Relaxed structures: CaPt2Ga2

One point defect at a time was put into CaPt2Ga2: Ca vacancy; Ga-on-Ca antisite; Pt-on-Ca antisite. The perfect cell has 30 atoms. Its lattice was held, and the atoms relaxed.

A neutral Ca vacancy in CaPt2Ga2 (P4/nmm), 30-atom cell, relaxed in r2SCAN:
{"group": "Cmm2", "cell": {"a": 5.845, "b": 17.536, "c": 10.86}, "sites": [["Ca", "2b", 0, 0.5, 0.7487], ["Ca", "4e", 0, 0.1665, 0.751], ["Ca", "4e", 0, 0.3324, 0.2484], ["Ga", "2a", 0, 0, 0.8657], ["Ga", "2b", 0, 0.5, 0.1374], ["Ga", "4c", 0.25, 0.25, 0.5007], ["Ga", "4e", 0, 0.1615, 0.1348], ["Ga", "4e", 0, 0.3325, 0.8684], ["Ga", "8f", 0.2476, 0.0829, 0.4971], ["Pt", "2a", 0, 0, 0.6361], ["Pt", "2b", 0, 0.5, 0.3654], ["Pt", "4c", 0.25, 0.25, 0.0035], ["Pt", "4e", 0, 0.168, 0.3633], ["Pt", "4e", 0, 0.3337, 0.638], ["Pt", "8f", 0.2483, 0.4177, 0.9984]]}

A neutral Ca vacancy in CaPt2Ga2 (P4/nmm), 30-atom cell, relaxed in PBEsol:
{"group": "Cmm2", "cell": {"a": 5.79, "b": 17.371, "c": 10.898}, "sites": [["Ca", "2b", 0, 0.5, 0.7495], ["Ca", "4e", 0, 0.1664, 0.7515], ["Ca", "4e", 0, 0.3322, 0.2478], ["Ga", "2a", 0, 0, 0.8644], ["Ga", "2b", 0, 0.5, 0.138], ["Ga", "4c", 0.25, 0.25, 0.5007], ["Ga", "4e", 0, 0.161, 0.136], ["Ga", "4e", 0, 0.3321, 0.8674], ["Ga", "8f", 0.2483, 0.083, 0.4972], ["Pt", "2a", 0, 0, 0.6366], ["Pt", "2b", 0, 0.5, 0.3644], ["Pt", "4c", 0.25, 0.25, 0.0042], ["Pt", "4e", 0, 0.168, 0.3629], ["Pt", "4e", 0, 0.3337, 0.6387], ["Pt", "8f", 0.2482, 0.4176, 0.9979]]}

A neutral Ga-on-Ca antisite in CaPt2Ga2 (P4/nmm), 30-atom cell, relaxed in r2SCAN:
{"group": "Cmm2", "cell": {"a": 5.845, "b": 17.536, "c": 10.86}, "sites": [["Ca", "2b", 0, 0.5, 0.7536], ["Ca", "4e", 0, 0.1648, 0.7458], ["Ca", "4e", 0, 0.3311, 0.2474], ["Ga", "2a", 0, 0, 0.3045], ["Ga", "2a", 0, 0, 0.8676], ["Ga", "2b", 0, 0.5, 0.1303], ["Ga", "4c", 0.25, 0.25, 0.4837], ["Ga", "4e", 0, 0.1629, 0.1317], ["Ga", "4e", 0, 0.3308, 0.8632], ["Ga", "8f", 0.2407, 0.4186, 0.5081], ["Pt", "2a", 0, 0, 0.6415], ["Pt", "2b", 0, 0.5, 0.3589], ["Pt", "4c", 0.25, 0.25, 0.0014], ["Pt", "4e", 0, 0.1514, 0.3591], ["Pt", "4e", 0, 0.3278, 0.6334], ["Pt", "8f", 0.2474, 0.4163, 0.995]]}

A neutral Ga-on-Ca antisite in CaPt2Ga2 (P4/nmm), 30-atom cell, relaxed in PBEsol:
{"group": "Cmm2", "cell": {"a": 5.79, "b": 17.371, "c": 10.898}, "sites": [["Ca", "2b", 0, 0.5, 0.7534], ["Ca", "4e", 0, 0.1644, 0.7474], ["Ca", "4e", 0, 0.3307, 0.2467], ["Ga", "2a", 0, 0, 0.3002], ["Ga", "2a", 0, 0, 0.8663], ["Ga", "2b", 0, 0.5, 0.1328], ["Ga", "4c", 0.25, 0.25, 0.4824], ["Ga", "4e", 0, 0.1624, 0.1325], ["Ga", "4e", 0, 0.3307, 0.8624], ["Ga", "8f", 0.2412, 0.4181, 0.5085], ["Pt", "2a", 0, 0, 0.6418], ["Pt", "2b", 0, 0.5, 0.3599], ["Pt", "4c", 0.25, 0.25, 0.0017], ["Pt", "4e", 0, 0.1513, 0.3583], ["Pt", "4e", 0, 0.3264, 0.634], ["Pt", "8f", 0.247, 0.4165, 0.9952]]}

A neutral Pt-on-Ca antisite in CaPt2Ga2 (P4/nmm), 30-atom cell, relaxed in r2SCAN:
{"group": "Cmm2", "cell": {"a": 5.845, "b": 17.536, "c": 10.86}, "sites": [["Ca", "2b", 0, 0.5, 0.7566], ["Ca", "4e", 0, 0.1656, 0.752], ["Ca", "4e", 0, 0.3305, 0.2505], ["Ga", "2a", 0, 0, 0.8675], ["Ga", "2b", 0, 0.5, 0.1391], ["Ga", "4c", 0.25, 0.25, 0.494], ["Ga", "4e", 0, 0.1592, 0.1379], ["Ga", "4e", 0, 0.3329, 0.8689], ["Ga", "8f", 0.2491, 0.4195, 0.5023], ["Pt", "2a", 0, 0, 0.2005], ["Pt", "2a", 0, 0, 0.6413], ["Pt", "2b", 0, 0.5, 0.3638], ["Pt", "4c", 0.25, 0.25, 0.008], ["Pt", "4e", 0, 0.1603, 0.3641], ["Pt", "4e", 0, 0.3317, 0.6357], ["Pt", "8f", 0.2478, 0.4175, 0.9999]]}

A neutral Pt-on-Ca antisite in CaPt2Ga2 (P4/nmm), 30-atom cell, relaxed in PBEsol:
{"group": "Cmm2", "cell": {"a": 5.79, "b": 17.371, "c": 10.898}, "sites": [["Ca", "2b", 0, 0.5, 0.7574], ["Ca", "4e", 0, 0.1654, 0.7521], ["Ca", "4e", 0, 0.3304, 0.2499], ["Ga", "2a", 0, 0, 0.8669], ["Ga", "2b", 0, 0.5, 0.14], ["Ga", "4c", 0.25, 0.25, 0.492], ["Ga", "4e", 0, 0.1589, 0.1386], ["Ga", "4e", 0, 0.3326, 0.8678], ["Ga", "8f", 0.2485, 0.4195, 0.5029], ["Pt", "2a", 0, 0, 0.2031], ["Pt", "2a", 0, 0, 0.6425], ["Pt", "2b", 0, 0.5, 0.363], ["Pt", "4c", 0.25, 0.25, 0.0083], ["Pt", "4e", 0, 0.1589, 0.3629], ["Pt", "4e", 0, 0.331, 0.6363], ["Pt", "8f", 0.2477, 0.4175, 0.9999]]}
